Relaxed structures: MgCdY6Al4

In MgCdY6Al4, every Al atom was replaced by Si, Zn, In or Sn. Each began in the structure of MgCdY6Al4, and the atoms and the lattice relaxed within its symmetry.

MgCdY6Al4 (P4/mmm), relaxed in PBEsol:
{"group": "P4/mmm", "cell": {"a": 3.578, "c": 22.18}, "sites": [["Al", "2h", 0.5, 0.5, 0.1672], ["Al", "2h", 0.5, 0.5, 0.3307], ["Cd", "1c", 0.5, 0.5, 0], ["Mg", "1d", 0.5, 0.5, 0.5], ["Y", "2g", 0, 0, 0.0872], ["Y", "2g", 0, 0, 0.2487], ["Y", "2g", 0, 0, 0.4097]]}

MgCdY6Al4 (P4/mmm), relaxed in r2SCAN:
{"group": "P4/mmm", "cell": {"a": 3.625, "c": 22.361}, "sites": [["Al", "2h", 0.5, 0.5, 0.1674], ["Al", "2h", 0.5, 0.5, 0.331], ["Cd", "1c", 0.5, 0.5, 0], ["Mg", "1d", 0.5, 0.5, 0.5], ["Y", "2g", 0, 0, 0.0875], ["Y", "2g", 0, 0, 0.2489], ["Y", "2g", 0, 0, 0.4098]]}

MgCdY6Al4 (P4/mmm), relaxed in HSE06:
{"group": "P4/mmm", "cell": {"a": 3.622, "c": 22.349}, "sites": [["Al", "2h", 0.5, 0.5, 0.168], ["Al", "2h", 0.5, 0.5, 0.3316], ["Cd", "1c", 0.5, 0.5, 0], ["Mg", "1d", 0.5, 0.5, 0.5], ["Y", "2g", 0, 0, 0.0884], ["Y", "2g", 0, 0, 0.2494], ["Y", "2g", 0, 0, 0.4101]]}

MgCdY6Al4 (P4/mmm), relaxed in HSE12:
{"group": "P4/mmm", "cell": {"a": 3.616, "c": 22.339}, "sites": [["Al", "2h", 0.5, 0.5, 0.168], ["Al", "2h", 0.5, 0.5, 0.3318], ["Cd", "1c", 0.5, 0.5, 0], ["Mg", "1d", 0.5, 0.5, 0.5], ["Y", "2g", 0, 0, 0.0885], ["Y", "2g", 0, 0, 0.2495], ["Y", "2g", 0, 0, 0.4102]]}

MgCdY6Si4 (P4/mmm), unstable to distortion according to a learned potential, relaxed in r2SCAN:
{"group": "P4/mmm", "cell": {"a": 3.689, "c": 20.657}, "sites": [["Cd", "1c", 0.5, 0.5, 0], ["Mg", "1d", 0.5, 0.5, 0.5], ["Si", "2h", 0.5, 0.5, 0.1666], ["Si", "2h", 0.5, 0.5, 0.3345], ["Y", "2g", 0, 0, 0.0915], ["Y", "2g", 0, 0, 0.2499], ["Y", "2g", 0, 0, 0.4072]]}

MgCdY6Si4 (P4/mmm), unstable to distortion according to a learned potential, relaxed in HSE06:
{"group": "P4/mmm", "cell": {"a": 3.683, "c": 20.67}, "sites": [["Cd", "1c", 0.5, 0.5, 0], ["Mg", "1d", 0.5, 0.5, 0.5], ["Si", "2h", 0.5, 0.5, 0.1668], ["Si", "2h", 0.5, 0.5, 0.3348], ["Y", "2g", 0, 0, 0.0923], ["Y", "2g", 0, 0, 0.2502], ["Y", "2g", 0, 0, 0.4078]]}

MgCdY6Si4 (P4/mmm), unstable to distortion according to a learned potential, relaxed in HSE12:
{"group": "P4/mmm", "cell": {"a": 3.685, "c": 20.612}, "sites": [["Cd", "1c", 0.5, 0.5, 0], ["Mg", "1d", 0.5, 0.5, 0.5], ["Si", "2h", 0.5, 0.5, 0.1666], ["Si", "2h", 0.5, 0.5, 0.3349], ["Y", "2g", 0, 0, 0.0924], ["Y", "2g", 0, 0, 0.25], ["Y", "2g", 0, 0, 0.4081]]}

MgCdY6Zn4 (P4/mmm), relaxed in r2SCAN:
{"group": "P4/mmm", "cell": {"a": 3.6, "c": 22.258}, "sites": [["Cd", "1c", 0.5, 0.5, 0], ["Mg", "1d", 0.5, 0.5, 0.5], ["Y", "2g", 0, 0, 0.09], ["Y", "2g", 0, 0, 0.2468], ["Y", "2g", 0, 0, 0.4033], ["Zn", "2h", 0.5, 0.5, 0.168], ["Zn", "2h", 0.5, 0.5, 0.3271]]}

MgCdY6Zn4 (P4/mmm), relaxed in HSE06:
{"group": "P4/mmm", "cell": {"a": 3.63, "c": 22.241}, "sites": [["Cd", "1c", 0.5, 0.5, 0], ["Mg", "1d", 0.5, 0.5, 0.5], ["Y", "2g", 0, 0, 0.0899], ["Y", "2g", 0, 0, 0.2479], ["Y", "2g", 0, 0, 0.4056], ["Zn", "2h", 0.5, 0.5, 0.1684], ["Zn", "2h", 0.5, 0.5, 0.3288]]}

MgCdY6Zn4 (P4/mmm), relaxed in HSE12:
{"group": "P4/mmm", "cell": {"a": 3.634, "c": 22.196}, "sites": [["Cd", "1c", 0.5, 0.5, 0], ["Mg", "1d", 0.5, 0.5, 0.5], ["Y", "2g", 0, 0, 0.0899], ["Y", "2g", 0, 0, 0.2482], ["Y", "2g", 0, 0, 0.406], ["Zn", "2h", 0.5, 0.5, 0.1684], ["Zn", "2h", 0.5, 0.5, 0.3292]]}

MgCdY6In4 (P4/mmm), relaxed in r2SCAN:
{"group": "P4/mmm", "cell": {"a": 3.747, "c": 22.65}, "sites": [["Cd", "1c", 0.5, 0.5, 0], ["In", "2h", 0.5, 0.5, 0.1641], ["In", "2h", 0.5, 0.5, 0.336], ["Mg", "1d", 0.5, 0.5, 0.5], ["Y", "2g", 0, 0, 0.0813], ["Y", "2g", 0, 0, 0.2495], ["Y", "2g", 0, 0, 0.4174]]}

MgCdY6In4 (P4/mmm), relaxed in HSE06:
{"group": "P4/mmm", "cell": {"a": 3.745, "c": 22.673}, "sites": [["Cd", "1c", 0.5, 0.5, 0], ["In", "2h", 0.5, 0.5, 0.1643], ["In", "2h", 0.5, 0.5, 0.3367], ["Mg", "1d", 0.5, 0.5, 0.5], ["Y", "2g", 0, 0, 0.0815], ["Y", "2g", 0, 0, 0.2499], ["Y", "2g", 0, 0, 0.4184]]}

MgCdY6In4 (P4/mmm), relaxed in HSE12:
{"group": "P4/mmm", "cell": {"a": 3.744, "c": 22.619}, "sites": [["Cd", "1c", 0.5, 0.5, 0], ["In", "2h", 0.5, 0.5, 0.1643], ["In", "2h", 0.5, 0.5, 0.3369], ["Mg", "1d", 0.5, 0.5, 0.5], ["Y", "2g", 0, 0, 0.0815], ["Y", "2g", 0, 0, 0.2499], ["Y", "2g", 0, 0, 0.4186]]}

MgCdY6Sn4 (P4/mmm), relaxed in r2SCAN:
{"group": "P4/mmm", "cell": {"a": 3.82, "c": 22.018}, "sites": [["Cd", "1c", 0.5, 0.5, 0], ["Mg", "1d", 0.5, 0.5, 0.5], ["Sn", "2h", 0.5, 0.5, 0.1629], ["Sn", "2h", 0.5, 0.5, 0.3377], ["Y", "2g", 0, 0, 0.0818], ["Y", "2g", 0, 0, 0.2502], ["Y", "2g", 0, 0, 0.4175]]}

MgCdY6Sn4 (P4/mmm), relaxed in HSE06:
{"group": "P4/mmm", "cell": {"a": 3.81, "c": 22.123}, "sites": [["Cd", "1c", 0.5, 0.5, 0], ["Mg", "1d", 0.5, 0.5, 0.5], ["Sn", "2h", 0.5, 0.5, 0.1631], ["Sn", "2h", 0.5, 0.5, 0.3381], ["Y", "2g", 0, 0, 0.0822], ["Y", "2g", 0, 0, 0.2506], ["Y", "2g", 0, 0, 0.4182]]}

MgCdY6Sn4 (P4/mmm), relaxed in HSE12:
{"group": "P4/mmm", "cell": {"a": 3.811, "c": 22.092}, "sites": [["Cd", "1c", 0.5, 0.5, 0], ["Mg", "1d", 0.5, 0.5, 0.5], ["Sn", "2h", 0.5, 0.5, 0.1629], ["Sn", "2h", 0.5, 0.5, 0.3383], ["Y", "2g", 0, 0, 0.0821], ["Y", "2g", 0, 0, 0.2506], ["Y", "2g", 0, 0, 0.4184]]}

MgCdY6Si4 (P4/mmm), held on the lattice of MgCdY6Al4, relaxed in PBEsol:
{"group": "P4/mmm", "cell": {"a": 3.578, "c": 22.18}, "sites": [["Cd", "1c", 0.5, 0.5, 0], ["Mg", "1d", 0.5, 0.5, 0.5], ["Si", "2h", 0.5, 0.5, 0.1659], ["Si", "2h", 0.5, 0.5, 0.3307], ["Y", "2g", 0, 0, 0.0911], ["Y", "2g", 0, 0, 0.2481], ["Y", "2g", 0, 0, 0.4039]]}

MgCdY6Si4 (P4/mmm), held on the lattice of MgCdY6Al4, relaxed in r2SCAN:
{"group": "P4/mmm", "cell": {"a": 3.625, "c": 22.361}, "sites": [["Cd", "1c", 0.5, 0.5, 0], ["Mg", "1d", 0.5, 0.5, 0.5], ["Si", "2h", 0.5, 0.5, 0.1656], ["Si", "2h", 0.5, 0.5, 0.3314], ["Y", "2g", 0, 0, 0.0914], ["Y", "2g", 0, 0, 0.2484], ["Y", "2g", 0, 0, 0.4042]]}

MgCdY6Si4 (P4/mmm), held on the lattice of MgCdY6Al4, relaxed in HSE06:
{"group": "P4/mmm", "cell": {"a": 3.622, "c": 22.35}, "sites": [["Cd", "1c", 0.5, 0.5, 0], ["Mg", "1d", 0.5, 0.5, 0.5], ["Si", "2h", 0.5, 0.5, 0.1667], ["Si", "2h", 0.5, 0.5, 0.3327], ["Y", "2g", 0, 0, 0.0928], ["Y", "2g", 0, 0, 0.2495], ["Y", "2g", 0, 0, 0.405]]}

MgCdY6Si4 (P4/mmm), held on the lattice of MgCdY6Al4, relaxed in HSE12:
{"group": "P4/mmm", "cell": {"a": 3.616, "c": 22.342}, "sites": [["Cd", "1c", 0.5, 0.5, 0], ["Mg", "1d", 0.5, 0.5, 0.5], ["Si", "2h", 0.5, 0.5, 0.1671], ["Si", "2h", 0.5, 0.5, 0.3333], ["Y", "2g", 0, 0, 0.0931], ["Y", "2g", 0, 0, 0.2501], ["Y", "2g", 0, 0, 0.4058]]}
